Relaxed structures: SrAg2S2

In SrAg2S2, every S atom was replaced by O or Se. Each began in the structure of SrAg2S2, and the atoms and the lattice relaxed within its symmetry.

SrAg2S2 (P-3m1), relaxed in optB88-vdW (VASP):
{"group": "P-3m1", "cell": {"a": 4.297, "c": 7.001}, "sites": [["Ag", "2d", "1/3", "2/3", 0.3767], ["S", "2d", "1/3", "2/3", 0.7626], ["Sr", "1a", 0, 0, 0]]}

SrAg2S2 (P-3m1), relaxed in vdW-DF3-opt1 (Quantum ESPRESSO):
{"group": "P-3m1", "cell": {"a": 4.237, "c": 6.906}, "sites": [["Ag", "2d", "1/3", "2/3", 0.3753], ["S", "2d", "1/3", "2/3", 0.76], ["Sr", "1a", 0, 0, 0]]}

SrAg2S2 (P-3m1), relaxed in SCAN (VASP):
{"group": "P-3m1", "cell": {"a": 4.269, "c": 7.003}, "sites": [["Ag", "2d", "1/3", "2/3", 0.381], ["S", "2d", "1/3", "2/3", 0.76], ["Sr", "1a", 0, 0, 0]]}

SrAg2S2 (P-3m1), relaxed in LDA (SIESTA):
{"group": "P-3m1", "cell": {"a": 4.191, "c": 6.815}, "sites": [["Ag", "2d", "1/3", "2/3", 0.3734], ["S", "2d", "1/3", "2/3", 0.7588], ["Sr", "1a", 0, 0, 0]]}

SrAg2O2 (P-3m1), unstable to distortion according to a learned potential, relaxed in PBEsol (our DFT code):
{"group": "P-3m1", "cell": {"a": 3.586, "c": 6.908}, "sites": [["Ag", "2d", "1/3", "2/3", 0.3665], ["O", "2d", "1/3", "2/3", 0.8014], ["Sr", "1a", 0, 0, 0]]}

SrAg2O2 (P-3m1), unstable to distortion according to a learned potential, relaxed in SCAN (VASP):
{"group": "P-3m1", "cell": {"a": 3.66, "c": 6.824}, "sites": [["Ag", "2d", "1/3", "2/3", 0.3675], ["O", "2d", "1/3", "2/3", 0.798], ["Sr", "1a", 0, 0, 0]]}

SrAg2O2 (P-3m1), unstable to distortion according to a learned potential, relaxed in HSE06 (our DFT code):
{"group": "P-3m1", "cell": {"a": 3.669, "c": 6.866}, "sites": [["Ag", "2d", "1/3", "2/3", 0.3612], ["O", "2d", "1/3", "2/3", 0.7985], ["Sr", "1a", 0, 0, 0]]}

SrAg2Se2 (P-3m1), relaxed in optB88-vdW (VASP):
{"group": "P-3m1", "cell": {"a": 4.463, "c": 7.248}, "sites": [["Ag", "2d", "1/3", "2/3", 0.3791], ["Se", "2d", "1/3", "2/3", 0.7617], ["Sr", "1a", 0, 0, 0]]}

SrAg2Se2 (P-3m1), relaxed in vdW-DF3-opt1 (Quantum ESPRESSO):
{"group": "P-3m1", "cell": {"a": 4.383, "c": 7.134}, "sites": [["Ag", "2d", "1/3", "2/3", 0.3788], ["Se", "2d", "1/3", "2/3", 0.7596], ["Sr", "1a", 0, 0, 0]]}

SrAg2Se2 (P-3m1), relaxed in SCAN (VASP):
{"group": "P-3m1", "cell": {"a": 4.426, "c": 7.247}, "sites": [["Ag", "2d", "1/3", "2/3", 0.3797], ["Se", "2d", "1/3", "2/3", 0.758], ["Sr", "1a", 0, 0, 0]]}

SrAg2Se2 (P-3m1), relaxed in LDA (SIESTA):
{"group": "P-3m1", "cell": {"a": 4.358, "c": 7.047}, "sites": [["Ag", "2d", "1/3", "2/3", 0.3783], ["Se", "2d", "1/3", "2/3", 0.7612], ["Sr", "1a", 0, 0, 0]]}

SrAg2Se2 (P-3m1), held on the lattice of SrAg2S2, relaxed in SCAN (VASP):
{"group": "P-3m1", "cell": {"a": 4.269, "c": 7.003}, "sites": [["Ag", "2d", "1/3", "2/3", 0.3818], ["Se", "2d", "1/3", "2/3", 0.7621], ["Sr", "1a", 0, 0, 0]]}

SrAg2Se2 (P-3m1), held on the lattice of SrAg2S2, relaxed in HSE06 (our DFT code):
{"group": "P-3m1", "cell": {"a": 4.299, "c": 7.01}, "sites": [["Ag", "2d", "1/3", "2/3", 0.3767], ["Se", "2d", "1/3", "2/3", 0.7621], ["Sr", "1a", 0, 0, 0]]}
